Relaxed structures: TiGeO4

Films of TiGeO4 with (100) faces were cut to different thicknesses. Each has the bulk's composition, and bare surfaces. Indices refer to the conventional cell of the ordered crystal (I-4m2). The in-plane lattice was held at the bulk's, and all atoms relaxed.

The (100) surface of TiGeO4 (I-4m2), 3.7 Å film, relaxed in HSE06:
12
Lattice="3.6914 0 0 0 9.5971 0 0 0 14.8501" pbc="T T F"
O 0 0.889 5.974
O 1.846 6.341 6.425
O 1.846 2.877 6.624
Ge 0 2.454 6.859
O 0 4.235 7.212
Ti 1.846 4.798 7.309
Ti 0 0 7.541
O 1.846 9.034 7.638
Ge 1.846 7.252 7.991
O 0 7.676 8.226
O 0 1.542 8.425
O 1.846 5.687 8.876

The (100) surface of TiGeO4 (I-4m2), 3.7 Å film, relaxed in PBEsol:
12
Lattice="3.7003 0 0 0 9.6727 0 0 0 14.8501" pbc="T T F"
O 0 0.939 5.929
O 1.85 6.34 6.414
O 1.85 2.924 6.654
Ge 0 2.476 6.89
O 0 4.254 7.333
Ti 1.85 4.832 7.372
O 1.85 9.09 7.517
Ti 0 9.668 7.478
Ge 1.85 7.313 7.96
O 0 7.76 8.196
O 0 1.503 8.436
O 1.85 5.775 8.922

The (100) surface of TiGeO4 (I-4m2), 5.6 Å film, relaxed in HSE06:
18
Lattice="3.6914 0 0 0 9.5971 0 0 0 16.7002" pbc="T T F"
O 1.846 2.771 6.113
O 0 4.305 6.203
O 0 0.688 6.534
Ge 0 2.429 6.543
Ti 1.846 4.763 6.626
O 1.846 6.529 6.821
Ti 0 0.194 8.35
O 0 2.308 8.35
O 1.846 4.408 8.35
Ge 1.846 7.456 8.35
O 0 7.788 8.35
O 1.846 9.255 8.35
O 1.846 6.529 9.88
Ti 1.846 4.763 10.074
O 0 0.688 10.166
Ge 0 2.429 10.158
O 0 4.305 10.497
O 1.846 2.771 10.587

The (100) surface of TiGeO4 (I-4m2), 5.6 Å film, relaxed in PBEsol:
18
Lattice="3.7003 0 0 0 9.6727 0 0 0 16.7002" pbc="T T F"
O 1.85 2.804 6.081
O 0 4.343 6.198
O 0 0.695 6.527
Ge 0 2.45 6.529
Ti 1.85 4.795 6.621
O 1.85 6.571 6.816
Ti 0 0.205 8.35
O 0 2.315 8.35
O 1.85 4.428 8.35
Ge 1.85 7.513 8.35
O 0 7.859 8.35
O 1.85 9.328 8.35
O 1.85 6.571 9.884
Ti 1.85 4.795 10.079
O 0 0.695 10.174
Ge 0 2.45 10.171
O 0 4.343 10.502
O 1.85 2.804 10.619

The (100) surface of TiGeO4 (I-4m2), 7.4 Å film, relaxed in HSE06:
24
Lattice="3.6914 0 0 0 9.5971 0 0 0 18.5502" pbc="T T F"
O 0 0.731 6.411
O 1.846 2.822 6.373
O 0 4.315 6.439
O 1.846 6.602 6.503
Ge 0 2.478 6.705
Ti 1.846 4.855 6.773
O 1.846 9.059 8.118
Ti 0 9.594 8.069
O 0 7.567 8.226
Ge 1.846 7.197 8.253
O 0 2.056 8.458
O 1.846 5.106 8.521
O 0 0.307 10.029
O 1.846 6.854 10.093
Ge 0 2.399 10.297
O 1.846 2.768 10.324
O 0 4.261 10.432
Ti 1.846 4.795 10.481
Ti 0 0.056 11.778
Ge 1.846 7.276 11.845
O 0 1.803 12.047
O 1.846 5.53 12.139
O 1.846 9.114 12.112
O 0 7.621 12.177

The (100) surface of TiGeO4 (I-4m2), 7.4 Å film, relaxed in PBEsol:
24
Lattice="3.7003 0 0 0 9.6727 0 0 0 18.5502" pbc="T T F"
O 0 0.754 6.39
O 1.85 2.862 6.363
O 0 4.356 6.452
O 1.85 6.647 6.503
Ge 0 2.506 6.705
Ti 1.85 4.882 6.799
Ti 0 0.003 8.056
O 1.85 9.138 8.084
Ge 1.85 7.273 8.237
O 0 7.645 8.213
O 0 2.046 8.472
O 1.85 5.087 8.544
O 0 0.25 10.006
O 1.85 6.883 10.079
Ge 0 2.437 10.313
O 1.85 2.808 10.337
O 0 4.302 10.466
Ti 1.85 4.839 10.495
Ti 0 0.046 11.751
Ge 1.85 7.343 11.845
O 0 1.811 12.047
O 1.85 9.192 12.098
O 1.85 5.59 12.161
O 0 7.699 12.187

The (100) surface of TiGeO4 (I-4m2), 9.3 Å film, relaxed in HSE06:
30
Lattice="3.6914 0 0 0 9.5971 0 0 0 20.4003" pbc="T T F"
O 1.846 2.811 6.272
O 0 4.321 6.308
O 0 0.654 6.492
O 1.846 6.66 6.481
Ge 0 2.433 6.625
Ti 1.846 4.917 6.586
Ti 0 0.027 8.22
Ge 1.846 7.192 8.334
O 0 7.561 8.304
O 1.846 9.057 8.284
O 0 2.09 8.379
O 1.846 5.182 8.373
O 0 0.514 10.2
Ge 0 2.354 10.2
O 1.846 2.766 10.2
O 0 4.255 10.2
Ti 1.846 4.723 10.2
O 1.846 6.737 10.2
O 0 2.09 12.022
O 1.846 5.182 12.028
Ge 1.846 7.192 12.066
O 0 7.561 12.096
O 1.846 9.057 12.116
Ti 0 0.027 12.18
Ge 0 2.433 13.775
Ti 1.846 4.917 13.814
O 0 0.654 13.908
O 1.846 6.66 13.92
O 1.846 2.811 14.129
O 0 4.321 14.092

The (100) surface of TiGeO4 (I-4m2), 9.3 Å film, relaxed in PBEsol:
30
Lattice="3.7003 0 0 0 9.6727 0 0 0 20.4003" pbc="T T F"
O 1.85 2.853 6.241
O 0 4.36 6.309
O 0 0.659 6.477
O 1.85 6.716 6.469
Ge 0 2.452 6.607
Ti 1.85 4.951 6.586
Ti 0 0.033 8.221
Ge 1.85 7.249 8.319
O 0 7.635 8.301
O 1.85 9.131 8.279
O 0 2.092 8.372
O 1.85 5.206 8.37
O 0 0.517 10.2
Ge 0 2.372 10.2
O 1.85 2.79 10.2
O 0 4.283 10.2
Ti 1.85 4.756 10.2
O 1.85 6.77 10.2
O 0 2.092 12.028
O 1.85 5.206 12.03
Ge 1.85 7.249 12.081
O 0 7.635 12.099
O 1.85 9.131 12.121
Ti 0 0.033 12.18
Ge 0 2.452 13.793
Ti 1.85 4.951 13.815
O 0 0.659 13.923
O 1.85 6.716 13.931
O 0 4.36 14.091
O 1.85 2.853 14.159

The (100) surface of TiGeO4 (I-4m2), 9.3 Å film, relaxed in r2SCAN:
30
Lattice="3.7015 0 0 0 9.6115 0 0 0 20.4003" pbc="T T F"
O 1.851 2.815 6.271
O 0 4.331 6.291
O 0 0.655 6.476
O 1.851 6.689 6.478
Ge 0 2.438 6.617
Ti 1.851 4.927 6.572
Ti 0 0.027 8.218
Ge 1.851 7.202 8.329
O 0 7.564 8.308
O 1.851 9.07 8.283
O 0 2.101 8.375
O 1.851 5.179 8.364
O 0 0.512 10.2
Ge 0 2.356 10.2
O 1.851 2.757 10.2
O 0 4.258 10.2
Ti 1.851 4.726 10.2
O 1.851 6.746 10.2
O 0 2.101 12.025
O 1.851 5.179 12.036
Ge 1.851 7.202 12.071
O 0 7.564 12.092
O 1.851 9.07 12.117
Ti 0 0.027 12.182
Ge 0 2.438 13.783
Ti 1.851 4.927 13.828
O 0 0.655 13.924
O 1.851 6.689 13.922
O 1.851 2.815 14.13
O 0 4.331 14.109
